Relaxed structures: RuP2

Biaxial strain was applied to RuP2 in the (100) plane. Positive strain is tensile. The atoms and the rest of the lattice relaxed, so that the only stress is the imposed one.

RuP2 (Pnnm), -3% biaxial strain in the (100) plane, relaxed in PBEsol (VASP):
{"group": "Pnnm", "cell": {"a": 5.207, "b": 5.693, "c": 2.776}, "sites": [["P", "4g", 0.1634, 0.3739, 0], ["Ru", "2a", 0, 0, 0]]}

RuP2 (Pnnm), -1.5% biaxial strain in the (100) plane, relaxed in PBEsol (VASP):
{"group": "Pnnm", "cell": {"a": 5.154, "b": 5.781, "c": 2.819}, "sites": [["P", "4g", 0.1629, 0.3728, 0], ["Ru", "2a", 0, 0, 0]]}

RuP2 (Pnnm), +1.5% biaxial strain in the (100) plane, relaxed in PBEsol (VASP):
{"group": "Pnnm", "cell": {"a": 5.053, "b": 5.957, "c": 2.904}, "sites": [["P", "4g", 0.1621, 0.3712, 0], ["Ru", "2a", 0, 0, 0]]}

RuP2 (Pnnm), +3% biaxial strain in the (100) plane, relaxed in PBEsol (VASP):
{"group": "Pnnm", "cell": {"a": 5.006, "b": 6.045, "c": 2.947}, "sites": [["P", "4g", 0.1618, 0.3707, 0], ["Ru", "2a", 0, 0, 0]]}

RuP2 (Pnnm), +3% biaxial strain in the (100) plane, other dimensions held, relaxed in PBEsol (VASP):
{"group": "Pnnm", "cell": {"a": 5.102, "b": 6.045, "c": 2.947}, "sites": [["P", "4g", 0.1631, 0.3715, 0], ["Ru", "2a", 0, 0, 0]]}
